Crystal record: AgCu2Al (Pm)

The starting structure is that of Cu (Fm-3m), with 1/4 of the Cu replaced by Al and 1/4 of the Cu replaced by Ag in one ordered arrangement.

VASP relaxed the cell in r2SCAN, with PBE PAW potentials (Al, Cu, Ag), a 500 eV cutoff, Gaussian smearing of 0.1 eV. A copy was also relaxed with the machine-learned potential PET-OMAD-S.

Computing times, on virtual CPUs of a shared Intel Xeon server
Method | k-points | One run
r2SCAN (VASP) | 8×13×4 | 3.6 min on 6 CPUs
rSCAN (VASP) | 8×13×4 | 12 min on 2 CPUs
PET-OMAD-S | n/a | under 1 s on 1 CPU
One run is the wall time to compute the 8-atom cell from scratch, at fixed geometry with those k-points, plus any analysis of its bands, orbitals and charges, which differs between methods.

The density of states is a broadened average over interpolated bands, and can be 20% or more from the value at the Fermi level itself.

Property | r2SCAN | PET-OMAD-S
Formation energy (eV/atom) | −0.008 | −0.035
Volume per atom (Å³) | 13.82 | 13.63
Bulk modulus (GPa) | n/a | 125
Density of states at E_F (states/eV per atom) | 0.27 | n/a

It has no band gap in r2SCAN. Local-orbital WC in the program SIESTA has no result, as its relaxation didn't settle in 14 steps.

At 0 K, PET-OMAD-S finds no imaginary vibration in a supercell of 64 atoms.

data_AgCu2Al
_symmetry_space_group_name_H-M 'Pm'
_symmetry_Int_Tables_number 6
_cell_length_a 4.543
_cell_length_b 2.779
_cell_length_c 8.943
_cell_angle_alpha 90
_cell_angle_beta 101.65
_cell_angle_gamma 90
loop_
_atom_site_label
_atom_site_fract_x
_atom_site_fract_y
_atom_site_fract_z
Al1 0.4959 0.5 0.9925
Al2 0.7723 0 0.2644
Cu1 0.9749 0 0.9934
Cu2 0.7421 0.5 0.7476
Cu3 0.5204 0 0.5111
Cu4 0.9921 0.5 0.4966
Ag1 0.266 0.5 0.2505
Ag2 0.2362 0 0.7438